Crystal record: TiNbCo6 (P4/mmm)

This crystal was modelled from TiTaCo6 (P4/mmm; itself made from TiCo3 by substitution) by replacing Ta by Nb.

Method
The geometry is from PBE (VASP, 450 eV cutoff) under symmetry constraints. Values from the machine-learned potential MACE-MPA-0 follow a separate relaxation.

Computing times, on virtual CPUs of a shared server
Method | k-points | One run
PBE (VASP) | 10×10×5 | 3.2 min on 4 CPUs
MACE-MPA-0 | n/a | under 1 s on 1 CPU
One run is the wall time to compute the 8-atom cell from scratch, at fixed geometry with those k-points, plus any analysis of its bands, orbitals and charges, which differs between methods.

The density of states is a broadened average over interpolated bands, and can be 20% or more from the value at the Fermi level itself. Bulk TiNbCo6 was computed with parallel spins. At its relaxed geometry under PBE, one antiparallel start ends within 15 meV per magnetic atom, so the true order is left open.

Structure
{"space_group": "P4/mmm (No. 123)", "abc_angstrom": [3.622, 3.622, 7.231], "angles": [90, 90, 90], "sites": [["Ti", "1b", 0, 0, 0.5], ["Co", "4i", 0, 0.5, 0.2543], ["Co", "1c", 0.5, 0.5, 0], ["Co", "1d", 0.5, 0.5, 0.5], ["Nb", "1a", 0, 0, 0]]}

Properties
Property | PBE | MACE-MPA-0
Formation energy (eV/atom) | −0.216 | −0.211
Spin moment per atom (μB) | 0.53 | n/a
Volume per atom (Å³) | 11.86 | 11.92
Bulk modulus (GPa) | n/a | 206
Density of states at E_F (states/eV per atom) | 1.12 | n/a

It has no band gap in PBE, and the states at the Fermi level are mainly Co d.

Stability
At 0 K, MACE-MPA-0 finds no imaginary vibration in a supercell of 32 atoms.